Crystal record: Zn4STe3 (C2/m)

This crystal was built from Pb4STe3 (C2/m; itself made from PbTe by substitution) by replacing Pb by Zn.

The DFT code relaxed the cell in r2SCAN, with the DFT code's soft PAW datasets, plane waves to 500 eV, Gaussian smearing of 0.1 eV. A copy was also relaxed with PBEsol and the machine-learned potential PET-OMat-S.

Computing times, on virtual CPUs of a shared Intel Xeon server
Method | k-points | One run
r2SCAN | 11×11×6 | 3 min on 6 CPUs
PBEsol | 11×11×6 | 7.3 min on 2 CPUs
HSE06 | 6×6×3 | 6.3 min on 2 CPUs
PET-OMat-S | n/a | under 1 s on 1 CPU
One run is the wall time to compute the 8-atom cell from scratch, at fixed geometry with those k-points, plus any analysis of its bands, orbitals and charges, which differs between methods.

A machine-learned potential finds that this structure, once disturbed, distorts and gains at least 134 meV per atom. The formation energy's elemental references include the S8 molecule. The density of states is a broadened average over interpolated bands, and can be 20% or more from the value at the Fermi level itself.

The crystal is monoclinic (C2/m). Its primitive cell in extended XYZ format, in Å:
8
Lattice="-1.9685 6.6774 0.0097 1.9685 6.6774 0.0097 0 -1.2102 -6.7065" pbc="T T T"
S 0 -0.605 -3.353
Te 0 9.022 -4.937
Te 0 6.677 0.01
Te 0 3.123 -1.751
Zn 0 11.56 -1.079
Zn 0 7.647 -2.636
Zn 0 4.497 -4.051
Zn 0 0.584 -5.608

Property | r2SCAN | PBEsol | PET-OMat-S
Formation energy (eV/atom) | −0.310 | −0.230 | −0.233
Volume per atom (Å³) | 22.03 | 21.06 | 22.67
Bulk modulus (GPa) | n/a | n/a | 42
Density of states at E_F (states/eV per atom) | 0.27 | 0.34 | n/a
Highest phonon at Γ (cm⁻¹) | n/a | 193 | 191

It has no band gap in r2SCAN, and the states at the Fermi level are mainly Te p.

At 0 K, PBEsol finds a vibration that is very soft or unstable.